Relaxed structures: InGaAlP3

Films of InGaAlP3 with (010) faces were cut to different thicknesses. Each has the bulk's composition, and bare surfaces. Indices refer to the conventional cell of the ordered crystal (Cm). The in-plane lattice was held at the bulk's, and all atoms relaxed.

The (010) surface of InGaAlP3 (Cm), 3.9 Å film, relaxed in PBEsol (VASP):
12
Lattice="11.8529 0 0 -0.0034 5.5965 0 0 0 14.9746" pbc="T T F"
P 4.074 1.538 6.285
P 11.723 1.552 6.265
P 7.904 1.766 6.328
In 1.971 2.559 7.196
Al 5.92 2.585 7.244
Ga 9.886 2.592 7.223
Al 11.845 5.383 7.731
Ga 3.958 5.39 7.752
In 7.896 5.357 7.779
P 1.976 4.564 8.647
P 9.999 4.337 8.69
P 5.795 4.35 8.71

The (010) surface of InGaAlP3 (Cm), 5.9 Å film, relaxed in PBEsol (VASP):
18
Lattice="11.8529 0 0 -0.0034 5.5965 0 0 0 16.9492" pbc="T T F"
P 7.906 1.529 6.22
P 4.081 1.31 6.322
P 11.717 1.322 6.332
In 1.978 2.6 6.803
Al 5.945 2.589 6.881
Ga 9.854 2.583 6.884
In 7.902 0.236 8.475
Al 11.824 0.24 8.475
Ga 3.976 0.25 8.475
P 5.832 4.328 8.475
P 9.959 4.32 8.475
P 1.978 4.538 8.475
In 1.978 2.6 10.146
Al 5.945 2.589 10.069
Ga 9.854 2.583 10.066
P 4.081 1.31 10.627
P 11.717 1.322 10.617
P 7.906 1.529 10.729

The (010) surface of InGaAlP3 (Cm), 7.9 Å film, relaxed in PBEsol (VASP):
24
Lattice="11.8529 0 0 -0.0034 5.5965 0 0 0 18.9238" pbc="T T F"
P 7.907 1.546 6.226
P 4.091 1.299 6.309
P 11.705 1.327 6.3
In 1.978 2.522 6.908
Al 5.942 2.528 7.005
Ga 9.857 2.539 6.995
Al 11.822 0.146 8.341
Ga 3.978 0.135 8.357
In 7.904 0.142 8.355
P 1.972 4.478 8.472
P 5.83 4.261 8.564
P 9.969 4.26 8.554
P 4.044 1.462 10.37
P 11.758 1.463 10.36
P 7.9 1.68 10.452
In 1.976 2.94 10.568
Al 5.894 2.944 10.583
Ga 9.903 2.933 10.567
Al 0.014 5.326 11.919
Ga 3.928 5.338 11.929
In 7.903 5.32 12.016
P 5.776 4.125 12.624
P 10.016 4.098 12.614
P 1.979 4.344 12.698
